Relaxed structures: FeIr6Ga5

In FeIr6Ga5, one Ir atom in 12 (next to 1 Fe and 7 Ga) was replaced by Ni or Pd. All runs used one cell of 24 atoms, in which the atoms and the lattice relaxed.

Ni substituting for Ir (next to 1 Fe and 7 Ga) in FeIr6Ga5 (C2/m), 1 in 12, spin-polarized, relaxed in r2SCAN:
24
Lattice="-4.256 6.0003 0.0047 -4.2561 -6.0003 -0.0039 2.1274 3.0047 6.4073" pbc="T T T"
Ir -6.379 -1.514 0.049
Ga -4.258 -3.043 0.055
Fe 0.002 0.037 0.056
Ga -2.174 -3.03 2.139
Ir -4.232 -1.491 2.139
Ga -6.443 0.047 2.1
Ga -2.072 0.039 2.091
Ir -4.259 1.506 2.131
Ga -2.078 2.961 2.145
Ir -4.277 4.483 2.139
Ni 0.002 1.535 2.207
Ga -0.002 0.03 4.216
Ir -2.131 4.511 4.223
Ir -2.124 -1.496 4.26
Ga -4.257 0.007 4.262
Ir -6.375 1.504 4.283
Ir -2.142 1.481 4.271
Ga -4.254 2.992 4.312
Ga -0.003 2.98 4.266
Ir -0.007 1.495 6.396
Fe -2.13 3.01 6.397
Ir -4.252 4.516 6.384
Ir -0.003 4.501 6.378
Ga -2.126 6.001 6.4

Ni substituting for Ir (next to 1 Fe and 7 Ga) in FeIr6Ga5 (C2/m), 1 in 12, spin-polarized, relaxed in PBEsol:
24
Lattice="-4.2442 5.9816 0.0097 -4.2415 -5.9796 0.0007 2.1129 2.9946 6.3818" pbc="T T T"
Ga -4.242 -3.043 0.064
Ir -6.358 -1.504 0.057
Fe 0.005 0.046 0.066
Ga -2.173 -3.021 2.13
Ir -4.223 -1.474 2.126
Ga -2.061 0.041 2.085
Ga -6.437 0.055 2.097
Ir -4.251 1.493 2.125
Ga -2.075 2.948 2.139
Ir -4.267 4.462 2.132
Ni -0.006 1.536 2.214
Ir -2.121 -1.496 4.247
Ga -0.007 0.031 4.201
Ga -0.009 2.971 4.248
Ir -2.127 4.496 4.208
Ga -4.249 0.007 4.252
Ir -6.358 1.507 4.283
Ir -2.144 1.476 4.27
Ga -4.245 2.982 4.298
Ir -0.013 4.48 6.35
Ir -0.013 1.495 6.373
Fe -2.131 3.001 6.373
Ir -4.241 4.499 6.357
Ga -2.127 5.98 6.378

Pd substituting for Ir (next to 1 Fe and 7 Ga) in FeIr6Ga5 (C2/m), 1 in 12, spin-polarized, relaxed in r2SCAN:
24
Lattice="-4.1316 6.47 0.0029 -4.1369 -6.4734 -0.0053 2.0702 3.2412 6.2174" pbc="T T T"
Ir -6.208 1.571 0.008
Ir -2.056 1.751 0.017
Ga -4.138 3.221 0.004
Ga -6.195 -0.013 2.025
Ga -2.07 -0.009 1.964
Ir -4.128 -1.626 2.076
Ir -4.125 1.628 2.082
Pd -0.002 1.648 2.085
Ga -6.195 3.228 2.106
Ga -2.07 3.272 2.101
Ir -4.141 4.839 2.076
Ir -2.077 -1.591 4.135
Ga -4.123 0.025 4.114
Ir -6.223 1.582 4.128
Ir -2.042 1.619 4.124
Ir -2.055 4.868 4.137
Ga -4.14 6.433 4.127
Ga -4.141 3.234 4.184
Ga 0.009 3.258 4.266
Ga -2.061 0.019 6.205
Ir 0.005 1.495 6.21
Ir -4.134 1.649 6.211
Fe -2.009 3.238 6.215
Fe 2.014 3.227 6.202

Pd substituting for Ir (next to 1 Fe and 7 Ga) in FeIr6Ga5 (C2/m), 1 in 12, spin-polarized, relaxed in PBEsol:
24
Lattice="-4.0977 6.5198 0.0037 -4.0988 -6.5207 -0.0039 2.0495 3.2646 6.1575" pbc="T T T"
Ir -6.159 1.613 0.01
Ir -2.039 1.738 0.016
Ga -4.103 3.251 0.008
Ga -2.054 -0.004 1.946
Ga -6.142 -0.01 1.989
Ir -4.102 4.893 2.05
Ir -4.095 -1.642 2.053
Ir -4.096 1.643 2.055
Pd -0.003 1.659 2.061
Ga -6.14 3.259 2.091
Ga -2.057 3.29 2.089
Ir -2.055 -1.609 4.103
Ga -4.087 0.017 4.071
Ir -6.164 1.591 4.095
Ir -2.031 1.631 4.091
Ir -2.044 4.909 4.111
Ga -4.108 6.494 4.086
Ga -4.104 3.26 4.16
Ga 0.006 3.279 4.221
Ga -2.044 0.014 6.149
Fe 2.012 3.245 6.132
Ir 0.002 1.535 6.153
Ir -4.096 1.631 6.153
Fe -2.011 3.262 6.156
